Relaxed structures: YSc2Pt9

One point defect at a time was put into YSc2Pt9: Sc vacancy; Pt vacancy (site 3 of 4); Pt vacancy (site 4 of 4). The perfect cell has 24 atoms. Its lattice was held, and the atoms relaxed.

A neutral Sc vacancy in YSc2Pt9 (P4/mmm), 24-atom cell, relaxed in r2SCAN:
{"group": "I4mm", "cell": {"a": 5.688, "c": 24.082}, "sites": [["Pt", "4b", 0, 0.5, 0.0006], ["Pt", "4b", 0, 0.5, 0.1688], ["Pt", "4b", 0, 0.5, 0.3303], ["Pt", "8c", 0.2448, 0.2448, 0.0906], ["Pt", "8c", 0.246, 0.246, 0.2474], ["Pt", "8c", 0.25, 0.25, 0.4123], ["Sc", "2a", 0, 0, 0.3314], ["Sc", "2a", 0, 0, 0.6681], ["Sc", "2a", 0, 0, 0.8274], ["Y", "2a", 0, 0, 0.0004], ["Y", "2a", 0, 0, 0.5042]]}

A neutral Sc vacancy in YSc2Pt9 (P4/mmm), 24-atom cell, relaxed in PBEsol:
{"group": "I4mm", "cell": {"a": 5.648, "c": 23.898}, "sites": [["Pt", "4b", 0, 0.5, 0.0006], ["Pt", "4b", 0, 0.5, 0.1686], ["Pt", "4b", 0, 0.5, 0.3305], ["Pt", "8c", 0.245, 0.245, 0.0902], ["Pt", "8c", 0.2461, 0.2461, 0.2474], ["Pt", "8c", 0.25, 0.25, 0.4126], ["Sc", "2a", 0, 0, 0.3313], ["Sc", "2a", 0, 0, 0.668], ["Sc", "2a", 0, 0, 0.8277], ["Y", "2a", 0, 0, 0.0005], ["Y", "2a", 0, 0, 0.5039]]}

A neutral Pt vacancy (site 3 of 4) in YSc2Pt9 (P4/mmm), 24-atom cell, relaxed in r2SCAN:
{"group": "I4mm", "cell": {"a": 5.688, "c": 24.082}, "sites": [["Pt", "2a", 0, 0, 0.0016], ["Pt", "2a", 0, 0, 0.3304], ["Pt", "2a", 0, 0, 0.4987], ["Pt", "2a", 0, 0, 0.6685], ["Pt", "2a", 0, 0, 0.8317], ["Pt", "8c", 0.2472, 0.2472, 0.0884], ["Pt", "8c", 0.2476, 0.2476, 0.2492], ["Pt", "8c", 0.2498, 0.2498, 0.9124], ["Sc", "4b", 0, 0.5, 0.1681], ["Sc", "4b", 0, 0.5, 0.3315], ["Y", "4b", 0, 0.5, 0.0006]]}

A neutral Pt vacancy (site 3 of 4) in YSc2Pt9 (P4/mmm), 24-atom cell, relaxed in PBEsol:
{"group": "I4mm", "cell": {"a": 5.648, "c": 23.898}, "sites": [["Pt", "2a", 0, 0, 0.0014], ["Pt", "2a", 0, 0, 0.3306], ["Pt", "2a", 0, 0, 0.4989], ["Pt", "2a", 0, 0, 0.6684], ["Pt", "2a", 0, 0, 0.8317], ["Pt", "8c", 0.2475, 0.2475, 0.088], ["Pt", "8c", 0.2478, 0.2478, 0.2493], ["Pt", "8c", 0.2498, 0.2498, 0.9127], ["Sc", "4b", 0, 0.5, 0.168], ["Sc", "4b", 0, 0.5, 0.3315], ["Y", "4b", 0, 0.5, 0.0006]]}

A neutral Pt vacancy (site 4 of 4) in YSc2Pt9 (P4/mmm), 24-atom cell, relaxed in r2SCAN:
23
Lattice="-4.0223 4.0223 0 -4.0223 -4.0223 0 4.0223 0 12.0408" pbc="T T T"
Pt -5.945 2.011 0.016
Pt -2.099 2.011 0.016
Y -4.022 -3.916 0.063
Y -4.022 -0.106 0.063
Pt -6.033 0 2.106
Pt -2.011 0 2.106
Pt -4.022 2.011 2.099
Pt -1.978 -2.011 4.023
Sc -4.022 -0.057 4.015
Sc 0 0.057 4.015
Pt -2.044 2.011 4.023
Pt -4.022 -2.011 5.982
Pt 0 -2.011 6.043
Pt -6.033 0 5.987
Pt -2.011 0 5.987
Pt -2.015 -2.011 7.982
Sc -4.022 -0.005 7.992
Sc 0 0.005 7.992
Pt -2.007 2.011 7.982
Pt 0 -2.011 9.948
Pt 0 2.011 9.928
Pt -2.011 0 9.969
Pt 2.011 0 9.969

A neutral Pt vacancy (site 4 of 4) in YSc2Pt9 (P4/mmm), 24-atom cell, relaxed in PBEsol:
23
Lattice="-3.9939 3.9939 0 -3.9939 -3.9939 0 3.9939 0 11.949" pbc="T T T"
Pt -5.899 1.997 0.012
Pt -2.089 1.997 0.012
Y -3.994 -3.883 0.067
Y -3.994 -0.111 0.067
Pt -5.991 0 2.083
Pt -1.997 0 2.083
Pt -3.994 1.997 2.076
Pt -1.962 -1.997 3.993
Sc -3.994 -0.061 3.977
Sc 0 0.061 3.977
Pt -2.032 1.997 3.993
Pt -3.994 -1.997 5.941
Pt -5.991 0 5.945
Pt -1.997 0 5.945
Pt 0 -1.997 5.991
Pt -2 -1.997 7.924
Sc -3.994 -0.004 7.933
Sc 0 0.004 7.933
Pt -1.994 1.997 7.924
Pt 0 -1.997 9.876
Pt -1.997 0 9.898
Pt 1.997 0 9.898
Pt 0 1.997 9.861
